Computed properties of Co3Ag3Cu3InPd2 (P3m1)

Co3Ag3Cu3InPd2 was modelled from CoAgCuIn (P3m1; itself made from NiIn by substitution) by replacing 66.7% of the In by Pd in an ordered pattern.

Structure relaxed by PBEsol in the program VASP. Also run on that structure: MS2 (VASP). Relaxed separately: the machine-learned potential MACE-MPA-0.

Computing times, on virtual CPUs of a shared server
Method | k-points | One run
PBEsol (VASP) | 7×7×4 | 2.6 min on 12 CPUs
MS2 (VASP) | 7×7×4 | 14 min on 12 CPUs
MACE-MPA-0 | n/a | under 1 s on 1 CPU
One run is the wall time to compute the 12-atom cell from scratch, at fixed geometry with those k-points, plus any analysis of its bands, orbitals and charges, which differs between methods.

The density of states is a broadened average over interpolated bands, and can be 20% or more from the value at the Fermi level itself. The spins were started parallel, and another order may lie lower.

The crystal is trigonal (P3m1). Its primitive cell in fractional coordinates:
a, b, c = 4.812, 4.812, 9.092 Å; α, β, γ = 90°, 90°, 120°
Co 0.0005 0.5002 0.4967
Co 0.4998 0.5002 0.4967
Co 0.4998 0.9995 0.4967
Cu 0.0005 0.5003 0.0045
Cu 0.4997 0.5003 0.0045
Cu 0.4997 0.9995 0.0045
Ag 0 0 0.8916
Ag 0.3333 0.6667 0.7514
Ag 0 0 0.6002
In 0.6667 0.3333 0.2513
Pd 0.3333 0.6667 0.2528
Pd 0.6667 0.3333 0.7491

At 0 K, MACE-MPA-0 finds no imaginary vibration in a supercell of 48 atoms. In PBEsol it is unstable against its elements.

Property | PBEsol | MACE-MPA-0 | MS2
Formation energy (eV/atom) | 0.194 | 0.178 | n/a
Spin moment per atom (μB) | 0.40 | n/a | 0.46
Volume per atom (Å³) | 15.19 | 16.26 | n/a
Bulk modulus (GPa) | n/a | 97 | n/a
Density of states within 0.4 eV of E_F (states/eV per atom) | 0.73 | n/a | 0.55

It has no band gap in PBEsol, and the states at the Fermi level are mainly Co d.